Computed properties of TaTi2W3Al2 (C2)

This crystal was built from Ta3W3Al2 (R32; itself made from Nb3Mo3Al2 by substitution) by replacing 66.7% of the Ta by Nb in an ordered pattern, then replacing Nb by Ti.

VASP relaxed the cell in r2SCAN, with PBE PAW potentials (Al, Ti_sv, Ta_pv, W_sv), a 450 eV cutoff, Gaussian smearing of 0.1 eV. A copy was also relaxed with the machine-learned potential PET-OMat-S.

Computing times, on virtual CPUs of a shared Intel Xeon server
Method | k-points | One run
r2SCAN (VASP) | 7×7×7 | not given
r2SCAN (GPAW) | 7×7×7 | 5 min on 8 CPUs
revTPSS (VASP) | 7×7×7 | not given
PET-OMat-S | n/a | under 1 s on 1 CPU
One run is the wall time to compute the 8-atom cell from scratch, at fixed geometry with those k-points, plus any analysis of its bands, orbitals and charges, which differs between methods.

The density of states is a broadened average over interpolated bands, and can be 20% or more from the value at the Fermi level itself.

The crystal is monoclinic (C2). Its primitive cell in extended XYZ format, in Å:
8
Lattice="3.6173 2.0884 2.9119 -3.5599 2.0553 2.8657 0 -4.1107 2.8657" pbc="T T T"
Al 0.064 0.028 6.494
Al 0.001 -0.008 2.149
Ti -1.846 0.012 4.317
Ti 0.97 1.638 4.326
Ta 0.967 -1.608 4.322
W -1.748 -2.026 5.743
W 2.686 0.534 2.9
W -0.892 -2.566 2.866

Formation energy (eV/atom): r2SCAN gives −0.146, PET-OMat-S gives −0.145
Volume per atom (Å³): r2SCAN gives 15.98, PET-OMat-S gives 16.19
Bulk modulus (GPa): PET-OMat-S gives 177
Density of states at E_F (states/eV per atom): r2SCAN gives 1.03

It has no band gap in r2SCAN, and the states at the Fermi level are mainly Ti d and W d.

At 0 K, PET-OMat-S finds no imaginary vibration in a supercell of 64 atoms.